Relaxed structures: WMoPtAl9

One point defect at a time was put into WMoPtAl9: Al vacancy (site 2 of 4); W-on-Al antisite (site 2 of 4); Al vacancy (site 3 of 4). The perfect cell has 36 atoms. Its lattice was held, and the atoms relaxed.

WMoPtAl9 (P312), relaxed in optPBE-vdW (VASP):
{"group": "P312", "cell": {"a": 4.996, "c": 8.66}, "sites": [["Al", "1a", 0, 0, 0], ["Al", "1d", "1/3", "2/3", 0.5], ["Al", "1e", "2/3", "1/3", 0], ["Al", "6l", 0.0028, 0.3383, 0.2548], ["Mo", "1f", "2/3", "1/3", 0.5], ["Pt", "1b", 0, 0, 0.5], ["W", "1c", "1/3", "2/3", 0]]}

A neutral Al vacancy (site 2 of 4) in WMoPtAl9 (P312), 36-atom cell, relaxed in r2SCAN (VASP):
{"group": "R32", "cell": {"a": 8.529, "c": 25.871}, "sites": [["Al", "6c", 0, 0, 0.3329], ["Al", "9d", 0, 0.3205, 0], ["Al", "9e", 0, 0.6628, 0.5], ["Al", "18f", 0.1022, 0.8835, 0.9188], ["Al", "18f", 0.1054, 0.2207, 0.2479], ["Al", "18f", 0.1104, 0.8879, 0.5825], ["Mo", "3b", 0, 0, 0.5], ["Mo", "6c", 0, 0, 0.1641], ["Pt", "9e", 0, "1/3", 0.5], ["W", "9d", 0, 0.6462, 0]]}

A neutral Al vacancy (site 2 of 4) in WMoPtAl9 (P312), 36-atom cell, relaxed in PBEsol (VASP):
{"group": "R32", "cell": {"a": 8.538, "c": 25.844}, "sites": [["Al", "6c", 0, 0, 0.167], ["Al", "9d", 0, 0.6622, 0], ["Al", "9e", 0, 0.3196, 0.5], ["Al", "18f", 0.1012, 0.8835, 0.419], ["Al", "18f", 0.1054, 0.2206, 0.7478], ["Al", "18f", 0.1097, 0.8874, 0.0822], ["Mo", "3a", 0, 0, 0], ["Mo", "6c", 0, 0, 0.3359], ["Pt", "9d", 0, 0.3339, 0], ["W", "9e", 0, 0.6457, 0.5]]}

A neutral Al vacancy (site 2 of 4) in WMoPtAl9 (P312), 36-atom cell, relaxed in optPBE-vdW (VASP):
{"group": "R32", "cell": {"a": 8.654, "c": 25.98}, "sites": [["Al", "6c", 0, 0, 0.3329], ["Al", "9d", 0, 0.3189, 0], ["Al", "9e", 0, 0.6608, 0.5], ["Al", "18f", 0.1, 0.8826, 0.9192], ["Al", "18f", 0.1056, 0.2204, 0.2476], ["Al", "18f", 0.1083, 0.8863, 0.5822], ["Mo", "3b", 0, 0, 0.5], ["Mo", "6c", 0, 0, 0.1638], ["Pt", "9e", 0, 0.3331, 0.5], ["W", "9d", 0, 0.6442, 0]]}

A neutral W-on-Al antisite (site 2 of 4) in WMoPtAl9 (P312), 36-atom cell, relaxed in r2SCAN (VASP):
{"group": "R32", "cell": {"a": 8.529, "c": 25.871}, "sites": [["Al", "6c", 0, 0, 0.3333], ["Al", "9d", 0, 0.3355, 0], ["Al", "9e", 0, 0.6645, 0.5], ["Al", "18f", 0.1089, 0.219, 0.9145], ["Al", "18f", 0.1093, 0.8859, 0.2486], ["Al", "18f", 0.1098, 0.8888, 0.5813], ["Mo", "3b", 0, 0, 0.5], ["Mo", "6c", 0, 0, 0.1681], ["Pt", "9e", 0, 0.3333, 0.5], ["W", "3a", 0, 0, 0], ["W", "9d", 0, 0.6717, 0]]}

A neutral W-on-Al antisite (site 2 of 4) in WMoPtAl9 (P312), 36-atom cell, relaxed in PBEsol (VASP):
{"group": "R32", "cell": {"a": 8.538, "c": 25.844}, "sites": [["Al", "6c", 0, 0, 0.1666], ["Al", "9d", 0, 0.6643, 0], ["Al", "9e", 0, 0.3344, 0.5], ["Al", "18f", 0.1091, 0.2184, 0.4146], ["Al", "18f", 0.1092, 0.8861, 0.7485], ["Al", "18f", 0.1094, 0.8888, 0.0811], ["Mo", "3a", 0, 0, 0], ["Mo", "6c", 0, 0, 0.3319], ["Pt", "9d", 0, 0.3334, 0], ["W", "3b", 0, 0, 0.5], ["W", "9e", 0, 0.6718, 0.5]]}

A neutral W-on-Al antisite (site 2 of 4) in WMoPtAl9 (P312), 36-atom cell, relaxed in optPBE-vdW (VASP):
{"group": "R32", "cell": {"a": 8.654, "c": 25.98}, "sites": [["Al", "6c", 0, 0, 0.3334], ["Al", "9d", 0, 0.334, 0], ["Al", "9e", 0, 0.6642, 0.5], ["Al", "18f", 0.1081, 0.8901, 0.9145], ["Al", "18f", 0.1085, 0.8854, 0.2486], ["Al", "18f", 0.1086, 0.8882, 0.5811], ["Mo", "3b", 0, 0, 0.5], ["Mo", "6c", 0, 0, 0.1682], ["Pt", "9e", 0, 0.3334, 0.5], ["W", "3a", 0, 0, 0], ["W", "9d", 0, 0.6714, 0]]}

A neutral Al vacancy (site 3 of 4) in WMoPtAl9 (P312), 36-atom cell, relaxed in r2SCAN (VASP):
{"group": "R32", "cell": {"a": 8.529, "c": 25.871}, "sites": [["Al", "6c", 0, 0, 0.3325], ["Al", "9d", 0, 0.6835, 0], ["Al", "9e", 0, 0.3293, 0.5], ["Al", "18f", 0.1022, 0.2223, 0.9181], ["Al", "18f", 0.1065, 0.8843, 0.2481], ["Al", "18f", 0.1086, 0.8865, 0.5828], ["Mo", "9e", 0, 0.6621, 0.5], ["Pt", "3b", 0, 0, 0.5], ["Pt", "6c", 0, 0, 0.1617], ["W", "9d", 0, 0.3515, 0]]}

A neutral Al vacancy (site 3 of 4) in WMoPtAl9 (P312), 36-atom cell, relaxed in PBEsol (VASP):
{"group": "R32", "cell": {"a": 8.538, "c": 25.844}, "sites": [["Al", "6c", 0, 0, 0.3325], ["Al", "9d", 0, 0.6846, 0], ["Al", "9e", 0, 0.3313, 0.5], ["Al", "18f", 0.1023, 0.2215, 0.918], ["Al", "18f", 0.1066, 0.8836, 0.248], ["Al", "18f", 0.1099, 0.8874, 0.5825], ["Mo", "9e", 0, 0.6634, 0.5], ["Pt", "3b", 0, 0, 0.5], ["Pt", "6c", 0, 0, 0.1624], ["W", "9d", 0, 0.3518, 0]]}

A neutral Al vacancy (site 3 of 4) in WMoPtAl9 (P312), 36-atom cell, relaxed in optPBE-vdW (VASP):
{"group": "R32", "cell": {"a": 8.654, "c": 25.98}, "sites": [["Al", "6c", 0, 0, 0.3323], ["Al", "9d", 0, 0.6862, 0], ["Al", "9e", 0, 0.3304, 0.5], ["Al", "18f", 0.1022, 0.2236, 0.9181], ["Al", "18f", 0.1067, 0.8832, 0.2478], ["Al", "18f", 0.1101, 0.8873, 0.5826], ["Mo", "9e", 0, 0.6631, 0.5], ["Pt", "3b", 0, 0, 0.5], ["Pt", "6c", 0, 0, 0.1608], ["W", "9d", 0, 0.3532, 0]]}
